Computed properties of Al2GaB3P6 (Cm)

This crystal was built from GaBP2 (R3m; itself made from GaP by substitution) by replacing 66.7% of the Ga by Al in an ordered pattern.

We optimised the atoms and lattice with plane-wave PBE in our DFT code, keeping the symmetry. We then ran r2SCAN (GPAW) on the result. For comparison we relaxed it with the machine-learned potential PET-MAD-S 1.6+D3(BJ).

Computing times, on virtual CPUs of a shared Intel Xeon (Granite Rapids) server
Method | k-points | One run
PBE (our DFT code) | 5×5×5 | 77 s on 1 CPU
r2SCAN (GPAW) | 5×5×5 | not given
PET-MAD-S 1.6+D3(BJ) | n/a | under 1 s on 1 CPU
One run is the wall time to compute the 12-atom cell from scratch, at fixed geometry with those k-points, plus any analysis of its bands, orbitals and charges, which differs between methods.

The formation energy's elemental references include orthorhombic P.

{"space_group": "Cm (No. 8)", "abc_angstrom": [6.13, 10.617, 6.3], "angles": [90, 108.92, 90], "sites": [["B", "4b", 0.3314, 0.1662, 0.4941], ["B", "2a", 0.8313, 0, 0.4941], ["P", "4b", 0.1989, 0.3333, 0.5967], ["P", "2a", 0.1994, 0, 0.5977], ["P", "4b", 0.2203, 0.167, 0.1632], ["P", "2a", 0.7225, 0, 0.1631], ["Al", "4b", 0.3318, 0.3332, 0.9957], ["Ga", "2a", 0.3321, 0, 0.9956]]}

Band gap (eV): PBE gives 0.57, r2SCAN gives 0.81
Formation energy (eV/atom): PBE gives −0.207, PET-MAD-S 1.6+D3(BJ) gives −0.283
Volume per atom (Å³): PBE gives 16.16, PET-MAD-S 1.6+D3(BJ) gives 15.62
Mean static permittivity: PBE gives 11.0
Bulk modulus (GPa): PBE gives 102, PET-MAD-S 1.6+D3(BJ) gives 103

In PBE the gap is indirect; the valence edge is mainly P p.

At 0 K, PBE finds no imaginary vibration at the zone centre.